Relaxed structures: Sn2Ge3S2Se3

In Sn2Ge3S2Se3, one Ge atom in 9 (site 1 of 3) was replaced by Li, Ga or Pb. All runs used one cell of 30 atoms, in which the atoms and the lattice relaxed.

Sn2Ge3S2Se3 (Cm), relaxed in r2SCAN (VASP) (doubtful: it relaxed to a cell whose proportions differ from the given one's by over 8%):
{"group": "Cm", "cell": {"a": 7.576, "b": 3.973, "c": 16.368, "beta": 95.49}, "sites": [["Ge", "2a", 0.1593, 0, 0.5801], ["Ge", "2a", 0.2561, 0.5, 0.3997], ["Ge", "2a", 0.3625, 0, 0.2052], ["S", "2a", 0.0304, 0.5, 0.4968], ["S", "2a", 0.2391, 0.5, 0.1201], ["Se", "2a", 0.1208, 0, 0.3074], ["Se", "2a", 0.3317, 0, 0.9058], ["Se", "2a", 0.4216, 0.5, 0.6844], ["Sn", "2a", 0.0863, 0.5, 0.7886], ["Sn", "2a", 0.4924, 0.5, 0.0119]]}

Li substituting for Ge (site 1 of 3) in Sn2Ge3S2Se3 (Cm), 1 in 9, relaxed in PBEsol (GPAW):
30
Lattice="-0.0666 6.843 -0.018 -6.0261 3.4792 -0.036 -1.9304 1.1145 16.1754" pbc="T T T"
Se -4.103 4.642 1.492
Se -2.143 8.036 1.492
Se -6.108 8.063 1.56
Sn -3.996 2.315 3.339
Sn -6.034 5.744 3.321
Sn -2.03 5.708 3.362
Se -6.126 10.333 5.14
Se -2.057 3.464 5.176
Se -4.101 6.904 5.152
Ge -5.958 7.976 6.744
Ge -3.905 4.549 6.767
Ge -1.964 7.912 6.767
S -2.094 5.745 8.163
S -6.072 5.784 8.173
S -4.116 9.171 8.173
Ge -3.931 6.806 9.648
Ge -5.896 10.177 9.649
Ge -1.807 3.343 9.685
Se -4.04 4.603 11.21
Se -6.062 8.037 11.216
Se -2.078 8.001 11.21
Ge -3.85 2.228 12.772
Ge -5.886 5.661 12.754
Li -1.917 5.643 12.872
S -6.004 3.528 14.239
S -4.068 6.885 14.166
S -2.062 3.397 14.257
Sn -6.015 8.009 15.827
Sn -1.921 1.111 15.889
Sn -3.954 4.549 15.871

Li substituting for Ge (site 1 of 3) in Sn2Ge3S2Se3 (Cm), 1 in 9, relaxed in r2SCAN (VASP) (doubtful: it relaxed to a cell whose proportions differ from the given one's by over 8%):
30
Lattice="-0.3352 6.9917 -0.1175 -6.5578 3.7861 -0.2349 -1.7002 0.9816 16.1495" pbc="T T T"
Se -4.65 4.973 1.277
Se -2.707 8.338 1.277
Se -6.87 8.499 1.258
Sn -6.543 6.046 3.1
Sn -4.583 9.442 3.1
Sn -2.242 5.826 3.284
Se -4.636 7.209 4.784
Se -6.571 3.8 4.861
Se -2.316 3.597 4.979
Ge -6.389 8.221 6.466
Ge -4.042 4.611 6.65
Ge -2.089 7.993 6.65
S -6.643 6.092 7.851
S -4.338 2.514 7.968
S -2.298 5.859 8.023
Ge -6.328 10.396 9.438
Ge -4.031 6.859 9.551
Ge -1.685 3.294 9.673
Se -6.538 8.307 10.89
Se -4.25 4.761 11.087
Se -2.323 8.098 11.087
Ge -6.033 5.762 12.655
Ge -4.082 9.141 12.655
Li -1.653 5.487 12.842
S -4.371 7.056 14.024
S -6.308 3.763 14.103
S -2.152 3.388 14.221
Sn -8.183 4.73 15.703
Sn -6.279 8.157 15.666
Sn -3.928 4.528 15.821

Ga substituting for Ge (site 1 of 3) in Sn2Ge3S2Se3 (Cm), 1 in 9, relaxed in PBEsol (GPAW) (doubtful):
30
Lattice="-0.0235 6.8575 -0.0082 -5.9741 3.4491 -0.0164 -1.9555 1.129 16.262" pbc="T T T"
Se -1.971 1.141 1.586
Se -3.973 4.572 1.578
Se -5.987 8.019 1.587
Sn -5.977 5.737 3.335
Sn -4.006 9.152 3.335
Sn -1.999 5.717 3.365
Se -5.982 10.293 5.243
Se -1.98 3.429 5.259
Se -3.989 6.866 5.258
Ge -3.952 4.604 6.787
Ge -6.04 8.05 6.767
Ge -2.012 7.965 6.787
S -3.947 2.292 8.297
S -5.958 5.708 8.289
S -1.987 5.71 8.25
Ge -2.001 3.379 9.683
Ge -5.926 3.479 9.675
Ge -4.028 6.888 9.663
Se -1.96 1.159 11.3
Se -3.983 4.554 11.292
Se -5.931 7.987 11.287
Ge -5.961 5.73 12.795
Ge -3.991 9.141 12.795
Ga -1.978 5.705 12.853
S -1.948 3.414 14.371
S -3.961 6.849 14.362
S -5.954 10.273 14.354
Sn -1.955 1.138 15.94
Sn -3.962 4.559 15.932
Sn -5.943 7.994 15.936

Ga substituting for Ge (site 1 of 3) in Sn2Ge3S2Se3 (Cm), 1 in 9, relaxed in r2SCAN (VASP) (doubtful: it relaxed to a cell whose proportions differ from the given one's by over 8%):
30
Lattice="-0.2126 7.1369 -0.1001 -6.4997 3.7526 -0.2001 -1.7522 1.0117 16.1817" pbc="T T T"
Se -6.51 8.435 1.287
Se -4.226 4.736 1.451
Se -1.952 1.169 1.551
Sn -6.614 6.157 3.05
Sn -4.377 2.526 3.15
Sn -2.256 5.979 3.228
Se -6.537 10.744 4.753
Se -2.024 3.551 4.953
Se -4.207 7.105 5.046
Ge -6.956 8.692 6.302
Ge -4.235 5.035 6.603
Ge -2.429 8.164 6.603
S -2.21 5.952 7.847
S -5.915 5.967 8.158
S -4.075 9.153 8.158
Ge -6.228 3.969 9.507
Ge -2.289 3.286 9.607
Ge -4.369 7.199 9.6
Se -4.07 4.405 11.112
Se -6.226 8.271 11.119
Se -1.588 1.2 11.212
Ge -6.461 6.191 12.631
Ge -4.543 9.514 12.631
Ga -2.095 5.886 12.781
S -6.205 10.486 14.124
S -1.634 3.393 14.324
S -3.919 6.939 14.341
Sn -6.272 8.297 15.721
Sn -4.081 4.696 15.823
Sn -2.058 8.201 15.823

Pb substituting for Ge (site 1 of 3) in Sn2Ge3S2Se3 (Cm), 1 in 9, relaxed in PBEsol (GPAW):
30
Lattice="-0.0628 6.9363 -0.016 -6.1012 3.5225 -0.032 -1.9629 1.1333 16.3616" pbc="T T T"
Se -4.168 4.716 1.537
Se -2.184 8.152 1.537
Se -6.198 8.178 1.681
Sn -6.074 5.813 3.413
Sn -4.088 9.254 3.413
Sn -2.023 5.768 3.461
Se -2.083 3.511 5.239
Se -4.162 7.003 5.202
Se -6.2 10.471 5.207
Ge -1.86 1.083 6.842
Ge -3.923 4.556 6.826
Ge -6.001 8.065 6.794
S -4.133 2.39 8.218
S -2.119 5.823 8.23
S -6.191 5.871 8.202
Ge -5.978 10.301 9.649
Ge -1.825 3.404 9.681
Ge -3.927 6.867 9.697
Se -6.079 8.11 11.182
Se -2.091 1.25 11.273
Se -4.183 4.672 11.257
Ge -5.963 5.747 12.935
Ge -3.974 9.191 12.935
Pb -1.95 5.726 12.972
S -4.276 7.069 14.398
S -2.147 3.309 14.505
S -5.994 3.692 14.489
Sn -6.095 8.119 16.137
Sn -8.093 11.565 16.135
Sn -3.977 4.604 16.167

Pb substituting for Ge (site 1 of 3) in Sn2Ge3S2Se3 (Cm), 1 in 9, relaxed in r2SCAN (VASP) (doubtful: the cells may differ in a second way, such as a distortion that only some of them made, so their differences needn't come from the stated change):
30
Lattice="-0.3037 7.0835 -0.1341 -6.5901 3.8048 -0.2681 -1.6464 0.9506 16.666" pbc="T T T"
Se -4.755 5.106 1.098
Se -2.811 8.473 1.098
Se -6.824 8.545 1.668
Sn -6.575 6.1 3.078
Sn -4.582 9.552 3.078
Sn -2.101 5.818 3.711
Se -4.753 7.35 4.747
Se -6.798 10.758 5.112
Se -2.137 3.612 5.38
Ge -6.489 8.352 6.423
Ge -3.865 4.672 6.997
Ge -1.99 7.919 6.997
S -6.742 5.966 8.102
S -4.245 2.68 8.236
S -2.064 5.797 8.473
Ge -5.939 3.464 9.722
Ge -3.875 6.843 9.824
Ge -1.677 3.236 9.856
Se -6.471 8.342 11.034
Se -4.18 4.852 11.423
Se -2.303 8.102 11.423
Ge -6.009 5.883 12.959
Ge -4.111 9.171 12.959
Pb -1.752 5.617 13.143
S -4.566 7.241 14.36
S -6.015 3.999 14.577
S -2.179 3.035 14.711
Sn -8.143 4.713 16.125
Sn -6.359 8.277 16.115
Sn -3.861 4.521 16.259
